Relaxed structures: SrTiNi2Zn

Biaxial strain was applied to SrTiNi2Zn in the (001) plane. Positive strain is tensile. Indices refer to the conventional cell of the ordered crystal (Amm2). The atoms and the rest of the lattice relaxed, so that the only stress is the imposed one.

SrTiNi2Zn (Amm2), unstable to distortion according to a learned potential, relaxed in PBEsol (Quantum ESPRESSO):
{"group": "Amm2", "cell": {"a": 3.177, "b": 3.759, "c": 14.825}, "sites": [["Ni", "2a", 0, 0, 0.1849], ["Ni", "2a", 0, 0, 0.7707], ["Sr", "2b", 0.5, 0, 0.3805], ["Ti", "2b", 0.5, 0, 0.6378], ["Zn", "2a", 0, 0, 0.026]]}

SrTiNi2Zn (Amm2), -2% biaxial strain in the (001) plane, relaxed in r2SCAN (VASP):
{"group": "Amm2", "cell": {"a": 3.171, "b": 3.696, "c": 15.37}, "sites": [["Ni", "2a", 0, 0, 0.1845], ["Ni", "2a", 0, 0, 0.7681], ["Sr", "2b", 0.5, 0, 0.3823], ["Ti", "2b", 0.5, 0, 0.6359], ["Zn", "2a", 0, 0, 0.0292]]}

SrTiNi2Zn (Amm2), -2% biaxial strain in the (001) plane, relaxed in PBEsol (Quantum ESPRESSO):
{"group": "Amm2", "cell": {"a": 3.114, "b": 3.684, "c": 15.178}, "sites": [["Ni", "2a", 0, 0, 0.1848], ["Ni", "2a", 0, 0, 0.7705], ["Sr", "2b", 0.5, 0, 0.382], ["Ti", "2b", 0.5, 0, 0.6348], ["Zn", "2a", 0, 0, 0.0279]]}

SrTiNi2Zn (Amm2), -1% biaxial strain in the (001) plane, relaxed in r2SCAN (VASP):
{"group": "Amm2", "cell": {"a": 3.204, "b": 3.734, "c": 15.207}, "sites": [["Ni", "2a", 0, 0, 0.1845], ["Ni", "2a", 0, 0, 0.768], ["Sr", "2b", 0.5, 0, 0.3816], ["Ti", "2b", 0.5, 0, 0.6376], ["Zn", "2a", 0, 0, 0.0284]]}

SrTiNi2Zn (Amm2), -1% biaxial strain in the (001) plane, relaxed in PBEsol (Quantum ESPRESSO):
{"group": "Amm2", "cell": {"a": 3.146, "b": 3.721, "c": 14.998}, "sites": [["Ni", "2a", 0, 0, 0.1849], ["Ni", "2a", 0, 0, 0.7706], ["Sr", "2b", 0.5, 0, 0.3812], ["Ti", "2b", 0.5, 0, 0.6363], ["Zn", "2a", 0, 0, 0.027]]}

SrTiNi2Zn (Amm2), +1% biaxial strain in the (001) plane, relaxed in r2SCAN (VASP):
{"group": "Amm2", "cell": {"a": 3.269, "b": 3.809, "c": 14.903}, "sites": [["Ni", "2a", 0, 0, 0.1844], ["Ni", "2a", 0, 0, 0.768], ["Sr", "2b", 0.5, 0, 0.3802], ["Ti", "2b", 0.5, 0, 0.6408], ["Zn", "2a", 0, 0, 0.0266]]}

SrTiNi2Zn (Amm2), +1% biaxial strain in the (001) plane, relaxed in PBEsol (Quantum ESPRESSO):
{"group": "Amm2", "cell": {"a": 3.21, "b": 3.796, "c": 14.665}, "sites": [["Ni", "2a", 0, 0, 0.1849], ["Ni", "2a", 0, 0, 0.7709], ["Sr", "2b", 0.5, 0, 0.3798], ["Ti", "2b", 0.5, 0, 0.6395], ["Zn", "2a", 0, 0, 0.0248]]}

SrTiNi2Zn (Amm2), +2% biaxial strain in the (001) plane, relaxed in r2SCAN (VASP):
{"group": "Amm2", "cell": {"a": 3.301, "b": 3.847, "c": 14.758}, "sites": [["Ni", "2a", 0, 0, 0.1843], ["Ni", "2a", 0, 0, 0.7681], ["Sr", "2b", 0.5, 0, 0.3796], ["Ti", "2b", 0.5, 0, 0.6424], ["Zn", "2a", 0, 0, 0.0257]]}

SrTiNi2Zn (Amm2), +2% biaxial strain in the (001) plane, relaxed in PBEsol (Quantum ESPRESSO):
{"group": "Amm2", "cell": {"a": 3.241, "b": 3.834, "c": 14.482}, "sites": [["Ni", "2a", 0, 0, 0.1849], ["Ni", "2a", 0, 0, 0.7712], ["Sr", "2b", 0.5, 0, 0.3793], ["Ti", "2b", 0.5, 0, 0.641], ["Zn", "2a", 0, 0, 0.0236]]}

SrTiNi2Zn (Amm2), +2% biaxial strain in the (001) plane, other dimensions held, relaxed in r2SCAN (VASP):
{"group": "Amm2", "cell": {"a": 3.301, "b": 3.847, "c": 15.051}, "sites": [["Ni", "2a", 0, 0, 0.1839], ["Ni", "2a", 0, 0, 0.7663], ["Sr", "2b", 0.5, 0, 0.3792], ["Ti", "2b", 0.5, 0, 0.6432], ["Zn", "2a", 0, 0, 0.0274]]}

SrTiNi2Zn (Amm2), +2% biaxial strain in the (001) plane, other dimensions held, relaxed in PBEsol (Quantum ESPRESSO):
{"group": "Amm2", "cell": {"a": 3.241, "b": 3.834, "c": 14.821}, "sites": [["Ni", "2a", 0, 0, 0.1844], ["Ni", "2a", 0, 0, 0.7691], ["Sr", "2b", 0.5, 0, 0.3787], ["Ti", "2b", 0.5, 0, 0.6422], ["Zn", "2a", 0, 0, 0.0257]]}
